Relaxed structures: Cr2B3

A uniaxial stress strained Cr2B3 along [010]. Positive strain is tensile. The atoms and the rest of the lattice relaxed, so that the only stress is the imposed one.

Cr2B3 (Cmcm), relaxed in r2SCAN (VASP):
{"group": "Cmcm", "cell": {"a": 2.913, "b": 18.114, "c": 2.936}, "sites": [["B", "4c", 0, 0.3271, 0.25], ["B", "4c", 0, 0.381, 0.75], ["B", "4c", 0, 0.4763, 0.75], ["Cr", "4c", 0, 0.0718, 0.75], ["Cr", "4c", 0, 0.2027, 0.25]]}

Cr2B3 (Cmcm), relaxed in BEEF-vdW (VASP):
{"group": "Cmcm", "cell": {"a": 2.929, "b": 18.164, "c": 2.947}, "sites": [["B", "4c", 0, 0.3276, 0.75], ["B", "4c", 0, 0.3811, 0.25], ["B", "4c", 0, 0.4764, 0.25], ["Cr", "4c", 0, 0.0718, 0.25], ["Cr", "4c", 0, 0.203, 0.75]]}

Cr2B3 (Cmcm), -1% uniaxial strain along [010], relaxed in r2SCAN (VASP):
{"group": "Cmcm", "cell": {"a": 2.921, "b": 17.931, "c": 2.942}, "sites": [["B", "4c", 0, 0.3271, 0.75], ["B", "4c", 0, 0.3809, 0.25], ["B", "4c", 0, 0.4764, 0.25], ["Cr", "4c", 0, 0.0718, 0.25], ["Cr", "4c", 0, 0.2028, 0.75]]}

Cr2B3 (Cmcm), -1% uniaxial strain along [010], relaxed in PBEsol (VASP):
{"group": "Cmcm", "cell": {"a": 2.899, "b": 17.874, "c": 2.937}, "sites": [["B", "4c", 0, 0.327, 0.25], ["B", "4c", 0, 0.3809, 0.75], ["B", "4c", 0, 0.4764, 0.75], ["Cr", "4c", 0, 0.0719, 0.75], ["Cr", "4c", 0, 0.2032, 0.25]]}

Cr2B3 (Cmcm), -1% uniaxial strain along [010], relaxed in BEEF-vdW (VASP):
{"group": "Cmcm", "cell": {"a": 2.939, "b": 17.98, "c": 2.952}, "sites": [["B", "4c", 0, 0.3275, 0.75], ["B", "4c", 0, 0.381, 0.25], ["B", "4c", 0, 0.4765, 0.25], ["Cr", "4c", 0, 0.0718, 0.25], ["Cr", "4c", 0, 0.2031, 0.75]]}

Cr2B3 (Cmcm), -0.5% uniaxial strain along [010], relaxed in r2SCAN (VASP):
{"group": "Cmcm", "cell": {"a": 2.917, "b": 18.022, "c": 2.939}, "sites": [["B", "4c", 0, 0.3271, 0.75], ["B", "4c", 0, 0.3809, 0.25], ["B", "4c", 0, 0.4764, 0.25], ["Cr", "4c", 0, 0.0718, 0.25], ["Cr", "4c", 0, 0.2028, 0.75]]}

Cr2B3 (Cmcm), -0.5% uniaxial strain along [010], relaxed in PBEsol (VASP):
{"group": "Cmcm", "cell": {"a": 2.894, "b": 17.965, "c": 2.934}, "sites": [["B", "4c", 0, 0.327, 0.75], ["B", "4c", 0, 0.3809, 0.25], ["B", "4c", 0, 0.4764, 0.25], ["Cr", "4c", 0, 0.0719, 0.25], ["Cr", "4c", 0, 0.2031, 0.75]]}

Cr2B3 (Cmcm), -0.5% uniaxial strain along [010], relaxed in BEEF-vdW (VASP):
{"group": "Cmcm", "cell": {"a": 2.934, "b": 18.071, "c": 2.949}, "sites": [["B", "4c", 0, 0.3276, 0.75], ["B", "4c", 0, 0.3811, 0.25], ["B", "4c", 0, 0.4764, 0.25], ["Cr", "4c", 0, 0.0718, 0.25], ["Cr", "4c", 0, 0.203, 0.75]]}

Cr2B3 (Cmcm), +0.5% uniaxial strain along [010], relaxed in r2SCAN (VASP):
{"group": "Cmcm", "cell": {"a": 2.909, "b": 18.203, "c": 2.933}, "sites": [["B", "4c", 0, 0.3271, 0.25], ["B", "4c", 0, 0.381, 0.75], ["B", "4c", 0, 0.4763, 0.75], ["Cr", "4c", 0, 0.0717, 0.75], ["Cr", "4c", 0, 0.2026, 0.25]]}

Cr2B3 (Cmcm), +0.5% uniaxial strain along [010], relaxed in PBEsol (VASP):
{"group": "Cmcm", "cell": {"a": 2.886, "b": 18.145, "c": 2.929}, "sites": [["B", "4c", 0, 0.327, 0.75], ["B", "4c", 0, 0.381, 0.25], ["B", "4c", 0, 0.4763, 0.25], ["Cr", "4c", 0, 0.0719, 0.25], ["Cr", "4c", 0, 0.2031, 0.75]]}

Cr2B3 (Cmcm), +0.5% uniaxial strain along [010], relaxed in BEEF-vdW (VASP):
{"group": "Cmcm", "cell": {"a": 2.925, "b": 18.253, "c": 2.945}, "sites": [["B", "4c", 0, 0.3276, 0.25], ["B", "4c", 0, 0.3812, 0.75], ["B", "4c", 0, 0.4763, 0.75], ["Cr", "4c", 0, 0.0717, 0.75], ["Cr", "4c", 0, 0.203, 0.25]]}

Cr2B3 (Cmcm), +1% uniaxial strain along [010], relaxed in r2SCAN (VASP):
{"group": "Cmcm", "cell": {"a": 2.906, "b": 18.293, "c": 2.93}, "sites": [["B", "4c", 0, 0.3271, 0.75], ["B", "4c", 0, 0.3811, 0.25], ["B", "4c", 0, 0.4762, 0.25], ["Cr", "4c", 0, 0.0717, 0.25], ["Cr", "4c", 0, 0.2025, 0.75]]}

Cr2B3 (Cmcm), +1% uniaxial strain along [010], relaxed in PBEsol (VASP):
{"group": "Cmcm", "cell": {"a": 2.883, "b": 18.236, "c": 2.925}, "sites": [["B", "4c", 0, 0.3271, 0.75], ["B", "4c", 0, 0.381, 0.25], ["B", "4c", 0, 0.4762, 0.25], ["Cr", "4c", 0, 0.0718, 0.25], ["Cr", "4c", 0, 0.203, 0.75]]}

Cr2B3 (Cmcm), +1% uniaxial strain along [010], relaxed in BEEF-vdW (VASP):
{"group": "Cmcm", "cell": {"a": 2.921, "b": 18.343, "c": 2.941}, "sites": [["B", "4c", 0, 0.3277, 0.75], ["B", "4c", 0, 0.3812, 0.25], ["B", "4c", 0, 0.4763, 0.25], ["Cr", "4c", 0, 0.0717, 0.25], ["Cr", "4c", 0, 0.2029, 0.75]]}

Cr2B3 (Cmcm), +1% uniaxial strain along [010], other dimensions held, relaxed in r2SCAN (VASP):
{"group": "Cmcm", "cell": {"a": 2.913, "b": 18.293, "c": 2.936}, "sites": [["B", "4c", 0, 0.3271, 0.75], ["B", "4c", 0, 0.3811, 0.25], ["B", "4c", 0, 0.4762, 0.25], ["Cr", "4c", 0, 0.0716, 0.25], ["Cr", "4c", 0, 0.2024, 0.75]]}

Cr2B3 (Cmcm), +1% uniaxial strain along [010], other dimensions held, relaxed in PBEsol (VASP):
{"group": "Cmcm", "cell": {"a": 2.891, "b": 18.236, "c": 2.931}, "sites": [["B", "4c", 0, 0.3271, 0.25], ["B", "4c", 0, 0.381, 0.75], ["B", "4c", 0, 0.4762, 0.75], ["Cr", "4c", 0, 0.0718, 0.75], ["Cr", "4c", 0, 0.2029, 0.25]]}

Cr2B3 (Cmcm), +1% uniaxial strain along [010], other dimensions held, relaxed in BEEF-vdW (VASP):
{"group": "Cmcm", "cell": {"a": 2.929, "b": 18.343, "c": 2.947}, "sites": [["B", "4c", 0, 0.3276, 0.25], ["B", "4c", 0, 0.3812, 0.75], ["B", "4c", 0, 0.4763, 0.75], ["Cr", "4c", 0, 0.0716, 0.75], ["Cr", "4c", 0, 0.2028, 0.25]]}
